Cr3MnGaAl (P4mm)

The starting structure is that of Cr3MnAl2 (P4mm), with half of the Al replaced by Ga in one ordered arrangement.

The geometry is from PBEsol (GPAW, 550 eV cutoff) under symmetry constraints. Values from the machine-learned potential PET-OMat-S follow a separate relaxation.

Computing times, on virtual CPUs of a shared server
Method | k-points | One run
PBEsol (GPAW) | 12×12×4 | 1.7 min on 4 CPUs
PET-OMat-S | n/a | under 1 s on 1 CPU
One run is the wall time to compute the 6-atom cell from scratch, at fixed geometry with those k-points, plus any analysis of its bands, orbitals and charges, which differs between methods.

The density of states is a broadened average over interpolated bands, and can be 20% or more from the value at the Fermi level itself. The properties listed below are for a state with no moment on Cr or Mn. The formation energy's elemental references include antiferromagnetic fcc Mn.

Property | PBEsol | PET-OMat-S
Formation energy (eV/atom) | n/a | −0.113
Volume per atom (Å³) | 11.99 | 12.36
Bulk modulus (GPa) | 212 | 153
Density of states at E_F (states/eV per atom) | 0.69 | n/a
Shear modulus (GPa) | 120 | 98
Debye temperature from elasticity (K) | 595 | 538
Highest phonon at Γ (cm⁻¹) | 408 | 367

It has no band gap in PBEsol, and the states at the Fermi level are mainly Cr d and Mn d.

At 0 K, PBEsol finds no imaginary vibration at the zone centre.

Tetragonal, P4mm (No. 99), with a = 2.898 Å, c = 8.565 Å
Al 1b (1/2, 1/2, 0.500)
Cr 1a (0, 0, 0.686), 1a (0, 0, 0.317), 1b (1/2, 1/2, 0.818)
Mn 1b (1/2, 1/2, 0.179)
Ga 1a (0, 0, 0.001)